Hexagonal TaOsP from first principles

TaOsP was built from TiOsP (P-62m) by replacing Ti by Ta.

We optimised the atoms and lattice with plane-wave r2SCAN in our DFT code, keeping the symmetry. We then ran the hybrid HSE06 (our DFT code) on the result. For comparison we relaxed it with PBEsol (our DFT code) and the machine-learned potential PET-MAD-S 1.6.

Computing times, on virtual CPUs of a shared AMD EPYC server
Method | k-points | One run
r2SCAN (our DFT code) | 6×6×9 | 55 s on 1 CPU
r2SCAN (GPAW) | 6×6×9 | not given
PBEsol (our DFT code) | 6×6×9 | 33 s on 1 CPU
TM (VASP) | 6×6×9 | not given
r2SCAN+rVV10 (VASP) | 6×6×9 | not given
HSE06 (our DFT code) | 6×6×9 | 70 s on 6 CPUs
HSEsol (our DFT code) | 6×6×9 | 84 s on 6 CPUs
PET-MAD-S 1.6 | n/a | under 1 s on 1 CPU
One run is the wall time to compute the 9-atom cell from scratch, at fixed geometry with those k-points, plus any analysis of its bands, orbitals and charges, which differs between methods.

The formation energy's elemental references include orthorhombic P. HSE06 tends to make a metal's bands too wide and its moments too large, so a GGA is often nearer to measurement. The density of states is a broadened average over interpolated bands, and can be 20% or more from the value at the Fermi level itself.

Formation energy (eV/atom): r2SCAN gives −0.559, PBEsol gives −0.585, PET-MAD-S 1.6 gives −0.575
Volume per atom (Å³): r2SCAN gives 14.30, PBEsol gives 14.16, PET-MAD-S 1.6 gives 14.37
Bulk modulus (GPa): PBEsol gives 296, PET-MAD-S 1.6 gives 256
Density of states at E_F (states/eV per atom): r2SCAN gives 0.73, HSE06 gives 0.56, PBEsol gives 0.78
Shear modulus (GPa): PBEsol gives 101, PET-MAD-S 1.6 gives 98
Debye temperature from elasticity (K): PBEsol gives 351, PET-MAD-S 1.6 gives 346

It has no band gap in r2SCAN, and the states at the Fermi level are mainly Ta d and Os d. It has none in HSE06 or HSEsol either.

At 0 K, PBEsol finds no imaginary vibration in a supercell of 144 atoms.

The crystal is hexagonal (P-62m). Its primitive cell in POSCAR format:
TaOsP
1.0
6.162 0 0
-3.081 5.3364 0
0 0 3.9147
P Ta Os
3 3 3
Direct
0 0 0
0.3333 0.6667 0.5
0.6667 0.3333 0.5
0.4103 0 0
0.5897 0.5897 0
0 0.4103 0
0.7433 0 0.5
0.2567 0.2567 0.5
0 0.7433 0.5